Relaxed structures: Sc3In2Al3N8

One point defect at a time was put into Sc3In2Al3N8: N vacancy (site 1 of 3); In vacancy (site 2 of 2); N interstitial. The perfect cell has 32 atoms. Its lattice was held, and the atoms relaxed.

Sc3In2Al3N8 (P2/m), relaxed in r2SCAN+rVV10:
{"group": "P2/m", "cell": {"a": 5.341, "b": 6.232, "c": 5.357, "beta": 109.34}, "sites": [["Al", "1g", 0.5, 0, 0.5], ["Al", "2j", 0.5, 0.2404, 0], ["In", "1b", 0, 0.5, 0], ["In", "1h", 0.5, 0.5, 0.5], ["N", "2m", 0.2664, 0, 0.7528], ["N", "2n", 0.2615, 0.5, 0.7685], ["N", "4o", 0.2693, 0.232, 0.2506], ["Sc", "1a", 0, 0, 0], ["Sc", "2k", 0, 0.2464, 0.5]]}

A neutral N vacancy (site 1 of 3) in Sc3In2Al3N8 (P2/m), 32-atom cell, relaxed in r2SCAN:
31
Lattice="3.5909 0 5.0551 0 -6.2414 0 7.1481 0 -5.0313" pbc="T T T"
Sc 7.133 0 -5.01
N 5.466 -3.121 -3.679
N 8.011 -4.807 -3.637
N 8.011 -1.435 -3.637
N 5.369 0 -3.645
Al 6.21 -4.672 -2.556
Al 6.21 -1.569 -2.556
In 8.939 -3.121 -2.505
N 4.509 -4.792 -1.35
N 7.058 -3.121 -1.317
N 4.509 -1.449 -1.35
Sc 2.687 -4.704 -0.01
Sc 8.063 -4.671 0.019
In 5.368 -3.121 0.016
Sc 8.063 -1.571 0.019
Sc 2.687 -1.537 -0.01
Sc 5.349 0 0.029
N 3.665 -3.121 1.339
N 6.242 -4.792 1.374
N 6.242 -1.449 1.374
N 3.575 0 1.36
Al 4.491 -4.74 2.535
In 7.147 -3.121 2.542
Al 4.491 -1.501 2.535
Al 1.892 0 2.466
Al 7.185 0 2.519
N 2.707 -4.798 3.701
N 5.282 -3.121 3.733
N 2.707 -1.444 3.701
N 5.381 0 3.708
In 3.592 -3.121 5.047

A neutral N vacancy (site 1 of 3) in Sc3In2Al3N8 (P2/m), 32-atom cell, relaxed in PBEsol:
31
Lattice="3.5824 0 5.038 0 -6.2246 0 7.1321 0 -5.0149" pbc="T T T"
Sc 7.12 0 -5.003
N 5.449 -3.112 -3.674
N 7.991 -4.798 -3.628
N 7.991 -1.427 -3.628
N 5.353 0 -3.649
Al 6.204 -4.67 -2.542
In 8.919 -3.112 -2.498
Al 6.204 -1.555 -2.542
N 4.5 -4.785 -1.344
N 7.048 -3.112 -1.307
N 4.5 -1.44 -1.344
Sc 2.679 -4.691 -0.01
Sc 8.052 -4.654 0.028
In 5.356 -3.112 0.015
Sc 8.052 -1.571 0.028
Sc 2.679 -1.534 -0.01
Sc 5.327 0 0.033
N 3.658 -3.112 1.336
N 3.566 0 1.345
N 6.232 -4.784 1.363
N 6.232 -1.441 1.363
Al 4.478 -4.724 2.525
In 7.132 -3.112 2.535
Al 4.478 -1.501 2.525
Al 1.879 0 2.458
Al 7.164 0 2.512
N 2.696 -4.788 3.691
N 5.271 -3.112 3.718
N 2.696 -1.437 3.691
N 5.369 0 3.701
In 3.586 -3.112 5.031

A neutral N vacancy (site 1 of 3) in Sc3In2Al3N8 (P2/m), 32-atom cell, relaxed in r2SCAN+rVV10:
31
Lattice="3.5803 0 5.0456 0 -6.2324 0 7.1347 0 -5.0272" pbc="T T T"
Sc 7.12 0 -5.008
N 5.454 -3.116 -3.678
N 7.994 -4.8 -3.636
N 7.994 -1.433 -3.636
N 5.358 0 -3.643
Al 6.2 -4.668 -2.554
Al 6.2 -1.565 -2.554
In 8.921 -3.116 -2.505
N 4.5 -4.785 -1.349
N 7.044 -3.116 -1.319
N 4.5 -1.447 -1.349
Sc 2.682 -4.696 -0.011
Sc 8.045 -4.664 0.016
In 5.356 -3.116 0.014
Sc 8.045 -1.569 0.016
Sc 2.682 -1.536 -0.011
Sc 5.338 0 0.025
N 3.656 -3.116 1.336
N 6.228 -4.785 1.368
N 6.228 -1.448 1.368
N 3.566 0 1.356
Al 4.479 -4.733 2.528
In 7.13 -3.116 2.535
Al 4.479 -1.499 2.528
Al 1.884 0 2.462
Al 7.166 0 2.513
N 2.699 -4.79 3.694
N 5.269 -3.116 3.724
N 2.699 -1.442 3.694
N 5.368 0 3.699
In 3.581 -3.116 5.038

A neutral In vacancy (site 2 of 2) in Sc3In2Al3N8 (P2/m), 32-atom cell, relaxed in r2SCAN:
{"group": "P2/m", "cell": {"a": 6.201, "b": 6.241, "c": 8.741, "beta": 90.25}, "sites": [["Al", "1c", 0, 0, 0.5], ["Al", "1d", 0.5, 0, 0], ["Al", "4o", 0.2523, 0.2458, 0.2434], ["In", "1b", 0, 0.5, 0], ["In", "1f", 0, 0.5, 0.5], ["In", "1h", 0.5, 0.5, 0.5], ["N", "2m", 0.0059, 0, 0.2557], ["N", "2m", 0.4895, 0, 0.2429], ["N", "2n", 0.0135, 0.5, 0.2443], ["N", "2n", 0.4806, 0.5, 0.2538], ["N", "4o", 0.2393, 0.232, 0.4898], ["N", "4o", 0.258, 0.2231, 0.0114], ["Sc", "1a", 0, 0, 0], ["Sc", "1g", 0.5, 0, 0.5], ["Sc", "4o", 0.2622, 0.2513, 0.7605]]}

A neutral In vacancy (site 2 of 2) in Sc3In2Al3N8 (P2/m), 32-atom cell, relaxed in PBEsol:
{"group": "P2/m", "cell": {"a": 6.182, "b": 6.225, "c": 8.719, "beta": 90.3}, "sites": [["Al", "1c", 0, 0, 0.5], ["Al", "1d", 0.5, 0, 0], ["Al", "4o", 0.2522, 0.246, 0.2435], ["In", "1b", 0, 0.5, 0], ["In", "1f", 0, 0.5, 0.5], ["In", "1h", 0.5, 0.5, 0.5], ["N", "2m", 0.005, 0, 0.255], ["N", "2m", 0.4904, 0, 0.2436], ["N", "2n", 0.0138, 0.5, 0.2448], ["N", "2n", 0.482, 0.5, 0.2528], ["N", "4o", 0.2394, 0.2312, 0.49], ["N", "4o", 0.2581, 0.2233, 0.0107], ["Sc", "1a", 0, 0, 0], ["Sc", "1g", 0.5, 0, 0.5], ["Sc", "4o", 0.2623, 0.2515, 0.7606]]}

A neutral In vacancy (site 2 of 2) in Sc3In2Al3N8 (P2/m), 32-atom cell, relaxed in r2SCAN+rVV10:
{"group": "P2/m", "cell": {"a": 6.187, "b": 6.232, "c": 8.728, "beta": 90.19}, "sites": [["Al", "1c", 0, 0, 0.5], ["Al", "1d", 0.5, 0, 0], ["Al", "4o", 0.2524, 0.246, 0.2434], ["In", "1b", 0, 0.5, 0], ["In", "1f", 0, 0.5, 0.5], ["In", "1h", 0.5, 0.5, 0.5], ["N", "2m", 0.006, 0, 0.2557], ["N", "2m", 0.4894, 0, 0.2429], ["N", "2n", 0.0135, 0.5, 0.2445], ["N", "2n", 0.4806, 0.5, 0.2534], ["N", "4o", 0.2394, 0.2321, 0.4899], ["N", "4o", 0.2581, 0.2235, 0.0113], ["Sc", "1a", 0, 0, 0], ["Sc", "1g", 0.5, 0, 0.5], ["Sc", "4o", 0.2621, 0.2515, 0.7604]]}

A neutral N interstitial in Sc3In2Al3N8 (P2/m), 32-atom cell, spin-polarized, relaxed in r2SCAN:
33
Lattice="3.5909 0 5.0551 0 -6.2414 0 7.1481 0 -5.0313" pbc="T T T"
In 7.19 -3.074 -4.969
N 5.451 -3.074 -3.653
N 5.308 -6.195 -3.625
N 8.037 -4.753 -3.628
N 8.037 -1.396 -3.628
Al 6.169 -4.665 -2.51
In 3.569 -3.074 -2.475
Al 6.169 -1.484 -2.511
Al 3.559 -6.195 -2.442
In 8.963 -3.074 -2.433
N 6.77 -6.198 -1.306
N 4.476 -4.736 -1.307
N 7.081 -3.076 -1.261
N 4.475 -1.412 -1.307
N 8.095 -6.193 -1.243
Sc 10.724 -6.195 0.031
Sc 2.676 -4.63 0.012
In 5.368 -3.074 0.036
Sc 2.676 -1.518 0.012
Sc 5.27 -6.195 0.149
Sc 8.034 -4.653 0.123
Sc 8.033 -1.494 0.122
N 3.577 -6.195 1.369
N 6.228 -4.742 1.426
N 3.684 -3.074 1.354
N 6.228 -1.406 1.426
Al 1.999 -6.195 2.355
Al 4.513 -4.639 2.598
Al 4.513 -1.508 2.598
N 2.892 -4.664 3.732
N 2.89 -1.484 3.732
N 5.423 -6.195 3.752
N 5.357 -3.074 3.782

A neutral N interstitial in Sc3In2Al3N8 (P2/m), 32-atom cell, spin-polarized, relaxed in PBEsol:
33
Lattice="3.5824 0 5.038 0 -6.2246 0 7.1321 0 -5.0149" pbc="T T T"
In 7.174 -3.066 -4.948
N 5.296 -6.178 -3.615
N 8.017 -4.744 -3.617
N 5.435 -3.066 -3.648
N 8.017 -1.387 -3.617
Al 6.157 -4.647 -2.503
In 3.565 -3.066 -2.469
Al 6.157 -1.484 -2.503
Al 3.553 -6.178 -2.436
In 8.943 -3.066 -2.424
N 6.77 -6.179 -1.275
N 4.466 -4.728 -1.299
N 7.059 -3.066 -1.266
N 4.466 -1.404 -1.299
N 8.095 -6.178 -1.238
Sc 10.692 -6.178 0.033
Sc 2.668 -4.617 0.009
In 5.355 -3.066 0.037
Sc 2.668 -1.515 0.009
Sc 5.262 -6.178 0.145
Sc 8.008 -4.644 0.115
Sc 8.008 -1.487 0.115
N 3.673 -3.066 1.349
N 3.574 -6.178 1.356
N 6.213 -4.733 1.424
N 6.213 -1.399 1.424
Al 1.993 -6.178 2.331
Al 4.505 -4.63 2.586
Al 4.505 -1.502 2.586
N 5.406 -6.178 3.75
N 2.88 -4.652 3.726
N 2.88 -1.48 3.726
N 5.345 -3.066 3.771

A neutral N interstitial in Sc3In2Al3N8 (P2/m), 32-atom cell, spin-polarized, relaxed in r2SCAN+rVV10:
33
Lattice="3.5803 0 5.0456 0 -6.2324 0 7.1347 0 -5.0272" pbc="T T T"
In 7.176 -3.07 -4.965
N 5.44 -3.07 -3.651
N 5.298 -6.186 -3.621
N 8.019 -4.746 -3.625
N 8.019 -1.393 -3.625
Al 6.159 -4.657 -2.509
In 3.563 -3.07 -2.474
Al 6.159 -1.482 -2.51
Al 3.553 -6.186 -2.441
In 8.944 -3.07 -2.434
N 6.757 -6.187 -1.303
N 4.467 -4.729 -1.306
N 7.066 -3.07 -1.264
N 4.467 -1.41 -1.306
N 8.083 -6.185 -1.245
Sc 10.697 -6.186 0.026
Sc 2.67 -4.623 0.011
In 5.355 -3.07 0.034
Sc 2.67 -1.517 0.011
Sc 5.258 -6.186 0.145
Sc 8.015 -4.645 0.117
Sc 8.015 -1.493 0.117
N 3.673 -3.07 1.35
N 3.569 -6.186 1.365
N 6.213 -4.735 1.421
N 6.213 -1.405 1.421
Al 1.994 -6.186 2.348
Al 4.502 -4.634 2.591
Al 4.502 -1.505 2.591
N 5.407 -6.186 3.744
N 2.881 -4.657 3.725
N 2.881 -1.483 3.725
N 5.343 -3.07 3.773
